Relaxed structures: MgGa2O4

One point defect at a time was put into MgGa2O4: Ga-on-Mg antisite; H interstitial. The perfect cell has 28 atoms. Its lattice was held, and the atoms relaxed.

MgGa2O4 (Fd-3m), relaxed in LDA (Quantum ESPRESSO):
{"group": "Fd-3m", "origin": 2, "cell": {"a": 8.28}, "sites": [["Ga", "16c", 0, 0, 0], ["Mg", "8b", 0.125, 0.125, 0.625], ["O", "32e", 0.0111, 0.0111, 0.2389]]}

A neutral Ga-on-Mg antisite in MgGa2O4 (Fd-3m), 28-atom cell, relaxed in LDA (Quantum ESPRESSO):
{"group": "P-4m2", "cell": {"a": 5.855, "c": 8.28}, "sites": [["Ga", "1a", 0, 0, 0], ["Ga", "4j", 0, 0.2498, 0.6232], ["Ga", "4k", 0.2534, 0.5, 0.8751], ["Mg", "1c", 0.5, 0.5, 0.5], ["Mg", "2g", 0, 0.5, 0.2494], ["O", "4j", 0, 0.2279, 0.3857], ["O", "4j", 0, 0.2678, 0.8671], ["O", "4k", 0.227, 0.5, 0.6375], ["O", "4k", 0.2717, 0.5, 0.1137]]}

A neutral H interstitial in MgGa2O4 (Fd-3m), 28-atom cell, relaxed in LDA (Quantum ESPRESSO):
29
Lattice="0 4.1399 -4.1399 0 4.1399 4.1399 8.2798 0 0" pbc="T T T"
O 5.057 3.231 -3.215
Ga 3.078 3.108 -3.104
O 3.151 5.089 -3.111
Mg 6.2 2.102 -2.091
O 2.943 2.947 -1.155
O 5.239 5.288 -1.172
Ga 0.976 3.132 -1.053
Ga 7.2 5.197 -1.073
O 7.296 3.219 -0.97
Ga 2.94 1.026 -0.857
O 0.912 5.095 -0.94
Mg 4.178 4.033 -0.188
Mg 8.229 8.256 -0.003
O 0.907 3.214 0.926
O 7.244 5.088 0.912
Ga 5.156 1.05 1.005
Ga 7.194 3.103 1.008
Ga 0.88 5.173 1.035
O 7.124 1.134 1.086
O 5.219 3.014 1.085
O 3.275 5.242 1.078
O 1.118 7.114 1.099
H 4.142 5.192 1.63
Mg 2.008 2.113 2.095
O 7.103 3.032 2.984
O 1.053 5.256 2.991
Ga 5.127 3.117 3.077
O 4.98 5.115 3.113
O 3.142 3.225 3.214
